Relaxed structures: LiNbO3

The amount of K in LiNbO3 was varied, by putting it in place of one Nb atom in cells of 40 and 20 atoms. In each cell the atoms and the lattice relaxed.

K substituting for Nb in LiNbO3 (R3c), 12.5% K, spin-polarized, relaxed in r2SCAN (our DFT code):
{"group": "R3", "cell": {"a": 10.419, "c": 14.032}, "sites": [["K", "3a", 0, 0, 0.7559], ["Li", "3a", 0, 0, 0.4983], ["Li", "3a", 0, 0, 0.9741], ["Li", "9b", 0.0043, 0.5003, 0.5024], ["Li", "9b", 0.0168, 0.5061, 0.0012], ["Nb", "3a", 0, 0, 0.2812], ["Nb", "9b", 0.162, 0.3365, 0.6128], ["Nb", "9b", 0.1669, 0.8328, 0.1163], ["O", "9b", 0.0011, 0.688, 0.5456], ["O", "9b", 0.0033, 0.8169, 0.0492], ["O", "9b", 0.0183, 0.7831, 0.7213], ["O", "9b", 0.0231, 0.3488, 0.7254], ["O", "9b", 0.0298, 0.1742, 0.221], ["O", "9b", 0.1568, 0.4803, 0.2264], ["O", "9b", 0.1608, 0.1333, 0.3852], ["O", "9b", 0.1665, 0.0087, 0.8947]]}

K substituting for Nb in LiNbO3 (R3c), 12.5% K, spin-polarized, relaxed in PBEsol (VASP):
{"group": "R3", "cell": {"a": 10.402, "c": 13.997}, "sites": [["K", "3a", 0, 0, 0.7568], ["Li", "3a", 0, 0, 0.4973], ["Li", "3a", 0, 0, 0.973], ["Li", "9b", 0.0043, 0.5007, 0.5037], ["Li", "9b", 0.0154, 0.5088, 0.0014], ["Nb", "3a", 0, 0, 0.2805], ["Nb", "9b", 0.1613, 0.3348, 0.6138], ["Nb", "9b", 0.1682, 0.3371, 0.1176], ["O", "9b", 0.001, 0.6903, 0.5457], ["O", "9b", 0.0037, 0.8157, 0.0486], ["O", "9b", 0.022, 0.3495, 0.7246], ["O", "9b", 0.0239, 0.7831, 0.7221], ["O", "9b", 0.0306, 0.1745, 0.2197], ["O", "9b", 0.1576, 0.48, 0.2252], ["O", "9b", 0.1597, 0.1326, 0.3841], ["O", "9b", 0.1662, 0.0091, 0.8958]]}

K substituting for Nb in LiNbO3 (R3c), 12.5% K, spin-polarized, relaxed in LDA (our DFT code):
{"group": "R3", "cell": {"a": 10.256, "c": 13.795}, "sites": [["K", "3a", 0, 0, 0.7544], ["Li", "3a", 0, 0, 0.4975], ["Li", "3a", 0, 0, 0.9713], ["Li", "9b", 0.0054, 0.5007, 0.5035], ["Li", "9b", 0.0145, 0.5079, 0.0018], ["Nb", "3a", 0, 0, 0.2807], ["Nb", "9b", 0.161, 0.336, 0.6149], ["Nb", "9b", 0.1674, 0.8307, 0.1184], ["O", "9b", 0.0033, 0.8195, 0.0478], ["O", "9b", 0.0204, 0.347, 0.7239], ["O", "9b", 0.0213, 0.668, 0.2136], ["O", "9b", 0.0223, 0.7815, 0.7237], ["O", "9b", 0.0269, 0.1753, 0.2196], ["O", "9b", 0.1587, 0.1349, 0.3841], ["O", "9b", 0.1598, 0.4822, 0.2249], ["O", "9b", 0.1646, 0.008, 0.894]]}

K substituting for Nb in LiNbO3 (R3c), 12.5% K, spin-polarized, relaxed in r2SCAN+rVV10 (our DFT code):
{"group": "R3", "cell": {"a": 10.376, "c": 13.947}, "sites": [["K", "3a", 0, 0, 0.7534], ["Li", "3a", 0, 0, 0.4985], ["Li", "3a", 0, 0, 0.9742], ["Li", "9b", 0.0038, 0.4998, 0.5028], ["Li", "9b", 0.0164, 0.5053, 0.0011], ["Nb", "3a", 0, 0, 0.2809], ["Nb", "9b", 0.1622, 0.3373, 0.6131], ["Nb", "9b", 0.1665, 0.8325, 0.1165], ["O", "9b", 0.0032, 0.8188, 0.0491], ["O", "9b", 0.0176, 0.782, 0.7226], ["O", "9b", 0.0202, 0.6674, 0.2134], ["O", "9b", 0.0222, 0.3476, 0.7249], ["O", "9b", 0.0273, 0.1742, 0.2208], ["O", "9b", 0.1578, 0.4815, 0.2264], ["O", "9b", 0.1604, 0.1345, 0.3852], ["O", "9b", 0.1661, 0.0086, 0.8934]]}
